Relaxed structures: Ga3AlAs2Sb2

In Ga3AlAs2Sb2, one Ga atom in 12 (site 2 of 2) was replaced by Zn, Sn or Pb. All runs used one cell of 32 atoms, in which the atoms and the lattice relaxed.

Zn substituting for Ga (site 2 of 2) in Ga3AlAs2Sb2 (C2), 1 in 12, relaxed in r2SCAN:
32
Lattice="2.629 -5.8938 -5.2767 -2.6456 -5.8964 5.2713 -7.9279 -0.0158 -10.556" pbc="T T T"
Ga -4.059 -5.909 -11.762
As -5.966 -4.432 -11.211
As -3.328 -7.378 -9.913
Ga -5.237 -8.852 -9.365
Ga -5.228 -2.957 -9.363
Sb -7.27 -7.365 -8.568
Sb -7.283 -1.485 -8.595
Al -2.649 -6.084 -7.919
Sb -4.656 -10.334 -7.256
Sb -4.614 -4.42 -7.25
Ga -6.654 -5.9 -6.465
As -2.01 -7.367 -5.929
As -8.576 -4.436 -5.94
Ga -3.962 -8.712 -5.295
Ga -3.961 -2.82 -5.253
As -5.949 -7.387 -4.618
As 0.652 -4.431 -4.603
Zn -1.247 -5.898 -4.127
Sb -3.317 -10.315 -3.295
Sb -3.281 -4.448 -3.306
Al 1.316 -3.1 -2.652
Al -5.276 -6.054 -2.64
Sb -0.689 -7.338 -2.002
Sb -0.674 -1.469 -1.966
Ga -2.687 -8.846 -1.179
Ga -2.738 -2.949 -1.206
As -4.625 -7.385 -0.655
Ga -0.02 -11.617 -0.011
Ga -0.021 -5.764 -0.012
As -1.997 -4.419 0.652
Ga -3.907 -5.898 1.189
Al -1.346 -3.096 2.643

Zn substituting for Ga (site 2 of 2) in Ga3AlAs2Sb2 (C2), 1 in 12, relaxed in PBEsol:
32
Lattice="2.6204 -5.8802 -5.267 -2.6395 -5.8826 5.2601 -7.8914 -0.0189 -10.5279" pbc="T T T"
Ga -4.04 -5.899 -11.736
As -5.939 -4.425 -11.181
As -3.312 -7.365 -9.892
Ga -5.213 -8.835 -9.342
Ga -5.204 -2.954 -9.339
Sb -7.252 -1.483 -8.574
Sb -7.238 -7.348 -8.546
Al -2.633 -6.074 -7.901
Sb -4.636 -10.311 -7.237
Sb -4.592 -4.41 -7.23
Ga -6.624 -5.889 -6.447
As -1.996 -7.347 -5.906
As -8.54 -4.429 -5.921
Ga -3.944 -8.693 -5.283
Ga -3.942 -2.815 -5.236
As -5.924 -7.374 -4.606
As 0.642 -4.427 -4.594
Zn -1.241 -5.885 -4.12
Sb -3.304 -10.289 -3.286
Sb -3.257 -4.444 -3.299
Al -5.253 -6.041 -2.632
Al 1.311 -3.093 -2.649
Sb -0.693 -7.313 -2.006
Sb -0.674 -1.465 -1.959
Ga -2.673 -8.825 -1.174
Ga -2.732 -2.945 -1.205
As -4.607 -7.372 -0.649
Ga -0.023 -11.588 -0.013
Ga -0.023 -5.751 -0.014
As -1.991 -4.409 0.648
Ga -3.893 -5.886 1.188
Al -1.346 -3.088 2.638

Sn substituting for Ga (site 2 of 2) in Ga3AlAs2Sb2 (C2), 1 in 12, relaxed in r2SCAN:
32
Lattice="2.671 -5.9597 -5.3252 -2.6991 -5.9681 5.3206 -7.9356 -0.0228 -10.5863" pbc="T T T"
Al -6.563 -3.112 -13.227
Ga -4.052 -5.973 -11.822
As -5.96 -4.485 -11.257
Ga -7.898 -11.804 -10.615
Ga -7.934 -5.813 -10.544
As -3.321 -7.463 -9.975
Ga -5.234 -8.956 -9.408
Ga -5.229 -2.992 -9.398
Sb -7.265 -7.454 -8.577
Sb -7.296 -1.512 -8.61
Al -2.651 -6.133 -7.999
Al -9.254 -3.193 -7.932
Sb -4.69 -10.473 -7.293
Sb -4.615 -4.482 -7.281
Ga -6.654 -5.971 -6.468
As -2.048 -7.572 -6.069
As -8.588 -4.507 -5.942
Ga -4.04 -8.861 -5.301
Ga -3.995 -2.812 -5.325
As 0.819 -4.367 -4.696
As -5.988 -7.486 -4.616
Sn -1.255 -5.948 -4.107
Sb -3.34 -10.46 -3.31
Sb -3.473 -4.407 -3.267
Al -5.374 -6.162 -2.616
Sb -0.655 -1.484 -1.989
Sb -0.629 -7.538 -1.857
Ga -2.768 -8.934 -1.213
Ga -2.698 -2.986 -1.179
As -4.677 -7.463 -0.627
As -2.018 -4.489 0.676
Ga -3.947 -5.963 1.218

Sn substituting for Ga (site 2 of 2) in Ga3AlAs2Sb2 (C2), 1 in 12, relaxed in PBEsol:
32
Lattice="2.6702 -5.9455 -5.3116 -2.693 -5.955 5.3109 -7.9006 -0.0159 -10.5507" pbc="T T T"
Al -6.531 -3.102 -13.183
Ga -4.021 -5.95 -11.783
As -5.925 -4.471 -11.216
Ga -7.861 -11.775 -10.574
Ga -7.894 -5.789 -10.505
As -3.298 -7.443 -9.944
Ga -5.204 -8.929 -9.377
Ga -5.201 -2.978 -9.366
Sb -7.232 -7.435 -8.55
Sb -7.259 -1.502 -8.579
Al -2.632 -6.111 -7.971
Al -9.211 -3.179 -7.905
Sb -4.66 -10.44 -7.267
Sb -4.596 -4.468 -7.257
Ga -6.63 -5.952 -6.444
As -2.027 -7.552 -6.044
As -8.557 -4.493 -5.914
Ga -4.016 -8.832 -5.278
Ga -3.977 -2.799 -5.311
As 0.815 -4.366 -4.684
As -5.963 -7.467 -4.601
Sn -1.253 -5.93 -4.085
Sb -3.321 -10.433 -3.299
Sb -3.463 -4.387 -3.254
Al -5.353 -6.148 -2.603
Sb -0.65 -1.48 -1.985
Sb -0.618 -7.521 -1.846
Ga -2.759 -8.914 -1.207
Ga -2.679 -2.974 -1.168
As -4.658 -7.446 -0.616
As -2.009 -4.482 0.674
Ga -3.932 -5.947 1.221

Pb substituting for Ga (site 2 of 2) in Ga3AlAs2Sb2 (C2), 1 in 12, relaxed in r2SCAN:
32
Lattice="2.645 -5.9675 -5.3397 -2.6934 -5.9718 5.3203 -7.9528 -0.0496 -10.6327" pbc="T T T"
Al -6.576 -3.101 -13.269
Ga -4.128 -6.014 -11.896
As -6.002 -4.502 -11.301
Ga -7.921 -11.815 -10.689
Ga -7.966 -5.845 -10.572
As -3.376 -7.481 -10.049
Ga -5.27 -8.989 -9.453
Ga -5.259 -3.018 -9.431
Sb -7.336 -1.537 -8.673
Sb -7.261 -7.45 -8.588
Al -2.688 -6.181 -8.06
Al -9.279 -3.227 -7.964
Sb -4.759 -10.526 -7.34
Sb -4.613 -4.491 -7.31
Ga -6.629 -5.992 -6.483
As -2.13 -7.665 -6.181
As -8.563 -4.538 -5.985
Ga -4.083 -8.925 -5.35
Ga -4.012 -2.829 -5.338
As 0.898 -4.274 -4.719
As -6 -7.52 -4.634
Pb -1.218 -5.982 -4.176
Sb -3.366 -10.482 -3.326
Sb -3.501 -4.418 -3.288
Al -5.387 -6.178 -2.637
Sb -0.684 -1.481 -1.982
Sb -0.632 -7.563 -1.81
Ga -2.776 -8.938 -1.23
Ga -2.733 -3.019 -1.21
As -4.688 -7.474 -0.64
As -2.035 -4.487 0.675
Ga -3.953 -5.979 1.212

Pb substituting for Ga (site 2 of 2) in Ga3AlAs2Sb2 (C2), 1 in 12, relaxed in PBEsol:
32
Lattice="2.6458 -5.9488 -5.3232 -2.6876 -5.9647 5.32 -7.9194 -0.0308 -10.6028" pbc="T T T"
Al -6.546 -3.08 -13.245
Ga -4.083 -5.977 -11.849
As -5.972 -4.481 -11.278
Ga -7.881 -11.778 -10.654
Ga -7.926 -5.81 -10.529
As -3.347 -7.453 -10.004
Ga -5.244 -8.952 -9.424
Ga -5.247 -2.994 -9.413
Sb -7.229 -7.419 -8.556
Sb -7.31 -1.505 -8.642
Al -2.668 -6.139 -8.022
Al -9.232 -3.218 -7.94
Sb -4.72 -10.472 -7.311
Sb -4.601 -4.462 -7.294
Ga -6.595 -5.972 -6.45
As -2.095 -7.586 -6.109
As -8.527 -4.524 -5.96
Ga -4.051 -8.872 -5.324
Ga -3.996 -2.809 -5.328
As 0.885 -4.265 -4.739
As -5.98 -7.5 -4.61
Pb -1.168 -5.979 -4.075
Sb -3.348 -10.459 -3.331
Sb -3.48 -4.411 -3.293
Al -5.369 -6.156 -2.624
Sb -0.677 -1.48 -1.983
Sb -0.628 -7.605 -1.736
Ga -2.819 -8.932 -1.236
Ga -2.727 -2.997 -1.208
As -4.684 -7.444 -0.623
As -2.026 -4.474 0.666
Ga -3.926 -5.965 1.221
